Relaxed structures: Sc4RuAg

One point defect at a time was put into Sc4RuAg: Sc vacancy (next to 4 Ag and 9 Sc); Ag-on-Sc antisite (next to 4 Ag and 9 Sc); Ag vacancy. The perfect cell has 24 atoms. Its lattice was held, and the atoms relaxed.

A neutral Sc vacancy (next to 4 Ag and 9 Sc) in Sc4RuAg (P4/mmm), 24-atom cell, relaxed in r2SCAN:
{"group": "I4mm", "cell": {"a": 6.49, "c": 23.742}, "sites": [["Ag", "8c", 0.2322, 0.2322, 0.7533], ["Ru", "2a", 0, 0, 0.499], ["Ru", "2a", 0, 0, 0.9978], ["Ru", "4b", 0, 0.5, 0.4979], ["Sc", "2a", 0, 0, 0.1851], ["Sc", "2a", 0, 0, 0.3255], ["Sc", "2a", 0, 0, 0.6682], ["Sc", "4b", 0, 0.5, 0.1733], ["Sc", "4b", 0, 0.5, 0.3252], ["Sc", "8c", 0.2478, 0.2478, 0.4347], ["Sc", "8c", 0.2488, 0.2488, 0.063]]}

A neutral Sc vacancy (next to 4 Ag and 9 Sc) in Sc4RuAg (P4/mmm), 24-atom cell, relaxed in PBEsol:
{"group": "I4mm", "cell": {"a": 6.404, "c": 23.493}, "sites": [["Ag", "8c", 0.2314, 0.2314, 0.7536], ["Ru", "2a", 0, 0, 0.4989], ["Ru", "2a", 0, 0, 0.998], ["Ru", "4b", 0, 0.5, 0.4978], ["Sc", "2a", 0, 0, 0.1842], ["Sc", "2a", 0, 0, 0.3259], ["Sc", "2a", 0, 0, 0.667], ["Sc", "4b", 0, 0.5, 0.1727], ["Sc", "4b", 0, 0.5, 0.3261], ["Sc", "8c", 0.2482, 0.2482, 0.434], ["Sc", "8c", 0.2488, 0.2488, 0.0636]]}

A neutral Sc vacancy (next to 4 Ag and 9 Sc) in Sc4RuAg (P4/mmm), 24-atom cell, relaxed in r2SCAN+SOC:
{"group": "I4mm", "cell": {"a": 6.489, "c": 23.745}, "sites": [["Ag", "8c", 0.2322, 0.2322, 0.7533], ["Ru", "2a", 0, 0, 0.499], ["Ru", "2a", 0, 0, 0.9978], ["Ru", "4b", 0, 0.5, 0.4979], ["Sc", "2a", 0, 0, 0.1851], ["Sc", "2a", 0, 0, 0.3255], ["Sc", "2a", 0, 0, 0.6683], ["Sc", "4b", 0, 0.5, 0.1733], ["Sc", "4b", 0, 0.5, 0.3251], ["Sc", "8c", 0.2478, 0.2478, 0.4346], ["Sc", "8c", 0.2488, 0.2488, 0.063]]}

A neutral Ag-on-Sc antisite (next to 4 Ag and 9 Sc) in Sc4RuAg (P4/mmm), 24-atom cell, relaxed in r2SCAN:
{"group": "I4mm", "cell": {"a": 6.49, "c": 23.742}, "sites": [["Ag", "2a", 0, 0, 0.8416], ["Ag", "8c", 0.2341, 0.2341, 0.7529], ["Ru", "2a", 0, 0, 0.4983], ["Ru", "2a", 0, 0, 0.9975], ["Ru", "4b", 0, 0.5, 0.4972], ["Sc", "2a", 0, 0, 0.1842], ["Sc", "2a", 0, 0, 0.3259], ["Sc", "2a", 0, 0, 0.6678], ["Sc", "4b", 0, 0.5, 0.1722], ["Sc", "4b", 0, 0.5, 0.3266], ["Sc", "8c", 0.2487, 0.2487, 0.0618], ["Sc", "8c", 0.2489, 0.2489, 0.4334]]}

A neutral Ag-on-Sc antisite (next to 4 Ag and 9 Sc) in Sc4RuAg (P4/mmm), 24-atom cell, relaxed in PBEsol:
{"group": "I4mm", "cell": {"a": 6.404, "c": 23.493}, "sites": [["Ag", "2a", 0, 0, 0.8411], ["Ag", "8c", 0.2342, 0.2342, 0.7529], ["Ru", "2a", 0, 0, 0.4984], ["Ru", "2a", 0, 0, 0.9978], ["Ru", "4b", 0, 0.5, 0.4973], ["Sc", "2a", 0, 0, 0.1831], ["Sc", "2a", 0, 0, 0.3267], ["Sc", "2a", 0, 0, 0.6668], ["Sc", "4b", 0, 0.5, 0.1716], ["Sc", "4b", 0, 0.5, 0.3274], ["Sc", "8c", 0.2488, 0.2488, 0.0626], ["Sc", "8c", 0.2494, 0.2494, 0.4329]]}

A neutral Ag-on-Sc antisite (next to 4 Ag and 9 Sc) in Sc4RuAg (P4/mmm), 24-atom cell, relaxed in r2SCAN+SOC:
{"group": "I4mm", "cell": {"a": 6.489, "c": 23.745}, "sites": [["Ag", "2a", 0, 0, 0.8416], ["Ag", "8c", 0.234, 0.234, 0.753], ["Ru", "2a", 0, 0, 0.4983], ["Ru", "2a", 0, 0, 0.9974], ["Ru", "4b", 0, 0.5, 0.4972], ["Sc", "2a", 0, 0, 0.1843], ["Sc", "2a", 0, 0, 0.3258], ["Sc", "2a", 0, 0, 0.6679], ["Sc", "4b", 0, 0.5, 0.1723], ["Sc", "4b", 0, 0.5, 0.3266], ["Sc", "8c", 0.2487, 0.2487, 0.0618], ["Sc", "8c", 0.2489, 0.2489, 0.4334]]}

A neutral Ag vacancy in Sc4RuAg (P4/mmm), 24-atom cell, relaxed in r2SCAN:
{"group": "I4/mmm", "cell": {"a": 6.49, "c": 23.742}, "sites": [["Ag", "2b", 0, 0, 0.5], ["Ag", "4c", 0, 0.5, 0], ["Ru", "8f", 0.25, 0.25, 0.25], ["Sc", "4e", 0, 0, 0.1861], ["Sc", "4e", 0, 0, 0.3147], ["Sc", "8g", 0, 0.5, 0.1858], ["Sc", "16m", 0.2461, 0.2461, 0.0745]]}

A neutral Ag vacancy in Sc4RuAg (P4/mmm), 24-atom cell, relaxed in PBEsol:
{"group": "I4/mmm", "cell": {"a": 6.404, "c": 23.493}, "sites": [["Ag", "2b", 0, 0, 0.5], ["Ag", "4c", 0, 0.5, 0], ["Ru", "8f", 0.25, 0.25, 0.25], ["Sc", "4e", 0, 0, 0.1856], ["Sc", "4e", 0, 0, 0.3154], ["Sc", "8g", 0, 0.5, 0.1851], ["Sc", "16m", 0.247, 0.247, 0.076]]}

A neutral Ag vacancy in Sc4RuAg (P4/mmm), 24-atom cell, relaxed in r2SCAN+SOC:
{"group": "I4/mmm", "cell": {"a": 6.489, "c": 23.745}, "sites": [["Ag", "2b", 0, 0, 0.5], ["Ag", "4c", 0, 0.5, 0], ["Ru", "8f", 0.25, 0.25, 0.25], ["Sc", "4e", 0, 0, 0.186], ["Sc", "4e", 0, 0, 0.3148], ["Sc", "8g", 0, 0.5, 0.1858], ["Sc", "16m", 0.246, 0.246, 0.0744]]}
